Computed properties of TaTiVN3 (Amm2)

TaTiVN3 was derived from TaNbVN3 (Amm2; itself made from NbN by substitution) by replacing Nb by Ti.

How was it computed?
Structure relaxed by PBE in a DFT program. Also run on that structure: the hybrid HSE06. Relaxed separately: the machine-learned potential MACE-MPA-0.

Computing times, on virtual CPUs of a shared Intel Xeon (Granite Rapids) server
Method | k-points | One run
PBE | 13×12×12 | 96 s on 6 CPUs
HSE06 | 7×7×7 | 3.3 min on 6 CPUs
MACE-MPA-0 | n/a | under 1 s on 1 CPU
One run is the wall time to compute the 6-atom cell from scratch, at fixed geometry with those k-points, plus any analysis of its bands, orbitals and charges, which differs between methods.

The density of states is a broadened average over interpolated bands, and can be 20% or more from the value at the Fermi level itself. The spins were started parallel, and another order may lie lower.

Where are the atoms?
The crystal is orthorhombic (Amm2). Its primitive cell in fractional coordinates:
a, b, c = 2.76, 2.878, 7.578 Å; α, β, γ = 100.95°, 90°, 90°
N 0 0.4479 0.8958
N 0 0.7784 0.5569
N 0 0.1067 0.2133
V 0.5 0.5536 0.1072
Ti 0.5 0.895 0.7899
Ta 0.5 0.2185 0.4369

What is known of its stability?
At 0 K, MACE-MPA-0 finds no imaginary vibration in a supercell of 48 atoms.

What does the calculation predict?
Property | Method and value
Formation energy (eV/atom) | PBE gives −1.181, MACE-MPA-0 gives −1.151
Spin moment per atom (μB) | PBE gives 0.06, HSE06 gives 0.14
Volume per atom (Å³) | PBE gives 9.85, MACE-MPA-0 gives 9.83
Bulk modulus (GPa) | MACE-MPA-0 gives 321
Density of states at E_F (states/eV per atom) | PBE gives 0.45

It has no band gap in PBE, and the states at the Fermi level are mainly Ti d and V d.